Relaxed structures: NiPS3

In NiPS3, one S atom in 18 (site 1 of 2) was replaced by Cl or Bi. All runs used one cell of 30 atoms, in which the atoms and the lattice relaxed.

Cl substituting for S (site 1 of 2) in NiPS3 (C2/m), 1 in 18, spin-polarized, relaxed in PBE+D3(BJ) (VASP):
30
Lattice="0.939 -5.0732 6.2879 0.9272 4.916 6.163 -7.7266 -0.0688 6.2814" pbc="T T T"
P -0.086 -0.151 1.169
S 0.035 -0.035 4.653
S -0.047 3.233 4.712
S -5.707 -0.04 4.844
S -0.048 -3.316 4.853
P -1.956 -0.072 5.08
Ni 0.927 1.569 6.202
Ni -1.967 -3.394 6.289
Ni -4.821 -1.743 6.291
P -1.947 -0.057 7.263
S -0.926 -1.762 7.707
S -3.939 -0.012 7.693
S -0.95 1.663 7.69
S -3.885 3.166 7.699
S -3.829 -3.324 7.82
Cl -6.873 1.446 8.143
S -1.934 -3.401 10.877
S -2.033 3.096 10.895
S -4.918 -1.903 11.045
S -1.918 -0.165 10.968
S -4.914 1.574 10.984
P -3.911 -0.151 11.408
Ni -3.718 -3.395 12.341
Ni -6.806 -1.645 12.377
Ni -1.04 -1.84 12.475
P -3.901 -0.148 13.587
S -5.902 -0.193 14
S -0.198 -0.183 14.008
S -5.785 3.058 14.027
P -5.834 -0.182 17.722

Bi substituting for S (site 1 of 2) in NiPS3 (C2/m), 1 in 18, spin-polarized, relaxed in PBE+D3(BJ) (VASP):
30
Lattice="0.9507 -5.0549 6.155 0.9882 5.0232 6.1233 -7.7152 -0.0483 6.1482" pbc="T T T"
P -0.077 -0.126 1.255
S 0.05 -0.003 4.547
S -0.007 3.329 4.626
S -0.009 -3.303 4.767
S -5.713 -0.007 4.77
P -1.952 -0.044 4.977
Ni 0.94 -1.586 6.073
Ni 0.933 1.64 6.085
Ni -1.928 3.27 6.064
P -1.918 -0.035 7.169
S -3.828 -3.323 7.634
S -0.907 -1.79 7.562
S -3.945 -0.024 7.58
S -0.933 1.691 7.591
S -3.819 3.273 7.631
S -1.947 -3.355 10.689
S -1.853 -0.077 10.747
S -1.956 3.233 10.735
S -4.871 -1.819 10.822
S -4.856 1.672 10.807
P -3.848 -0.084 11.159
Ni -3.744 -3.382 12.225
Ni -0.96 1.607 12.258
Ni -3.852 3.293 12.283
P -3.834 -0.022 13.35
S -0.185 -0.165 13.731
S -5.857 -0.053 13.761
S -5.775 3.09 13.76
Bi -5.521 -2.963 14.209
P -5.769 -0.067 17.505
